Crystal record: V2Mo4Co7 (R-3m)

The starting structure is that of Mo6Co7 (R-3m), with the Mo on one of its sites replaced by V.

VASP relaxed the atoms and the lattice in PBE, with PBE PAW potentials (V_pv, Co, Mo_pv), a 520 eV cutoff, Gaussian smearing of 0.1 eV and 6×6×6 k-points along the computed cell's own vectors. The spins are collinear and spin–orbit coupling is left out, so no moment has an orbital part. An atom's moment is the part within a sphere round it, so the atoms' moments needn't add up to the cell's. In a test, such moments on V to Ni lay typically 0.2 to 0.4 μB from measured ordered moments. In a test, a search of spin orders like the one below ended with antiparallel spins for three in four known antiferromagnets, and with parallel ones for seven in eight ferromagnets.

Computing times, on virtual CPUs of a shared Intel Xeon server
Method | k-points | Work | Runs | Total CPU time
PBE (VASP) | 6×6×6 | 1 cell of 26 atoms, relaxed | 10 | 20 h
A total includes any relaxation, mostly from another method's geometry, and further runs for band edges, spin states, other properties or references, whose cells and meshes can differ.

The PBE formation energy is against the pure elements, each relaxed by the same method, and has no fitted corrections. In a test on known compounds, such values lay typically 0.05 eV per atom from measured enthalpies, and over 0.18 in one case of ten. It doesn't show whether the crystal is stable against other compounds.

The crystal is trigonal (R-3m). Its 26-atom cell in POSCAR format:
V2Mo4Co7
1.0
-2.3632 4.0932 0
2.3632 4.0932 0
-2.3632 1.3644 -16.7176
V Co Mo
4 14 8
Direct
0.6539 0.6731 0.0192
0.3461 0.8269 0.4808
0.6539 0.1731 0.5192
0.3461 0.3269 0.9808
0.5895 0.2053 0.1136
0.9084 0.2947 0.3864
0 0 0
0.0916 0.2053 0.1136
0.4105 0.2947 0.3864
0.9084 0.7969 0.3864
0.0916 0.7031 0.1136
0.5895 0.7053 0.6136
0.9084 0.7947 0.8864
0 0.5 0.5
0.0916 0.7053 0.6136
0.4105 0.7947 0.8864
0.9084 0.2969 0.8864
0.0916 0.2031 0.6136
0.8346 0.0827 0.248
0.4495 0.7753 0.3258
0.5505 0.7247 0.1742
0.1654 0.4173 0.252
0.8346 0.5827 0.748
0.4495 0.2753 0.8258
0.5505 0.2247 0.6742
0.1654 0.9173 0.752

Spin moments in μB, in the same order of atoms:
PBE: 0.33 −0.33 −0.33 0.33 0.14 −0.14 0.97 0.14 −0.14 −0.14 0.14 −0.14 0.14 −0.97 −0.14 0.14 0.14 −0.14 −0.06 0.03 −0.03 0.06 0.06 −0.03 0.03 −0.06

Net spin moment of the 26-atom cell: PBE gives 0.00 μB
Formation energy: PBE gives −0.059 eV/atom
Volume: PBE gives 12.44 Å³ per atom

In PBE the state given has antiparallel spins that cancel, and no gap or one of under 0.1 eV. Its spins started with sizes of 2.5 μB on some of the Co. The cell was doubled to hold this order. The crystal was first relaxed from a start with parallel spins, and two other patterns of signs were then tried at that geometry. The lower lay 1 meV per atom of Co below the first state, so it was relaxed in its turn and is the one given. The first had parallel spins, with a net moment of 3.23 μB for this cell. So small a difference leaves the true order open. The relaxation kept the symmetry of the atoms and their starting spins. Any distortions of under 0.02 Å were then averaged out.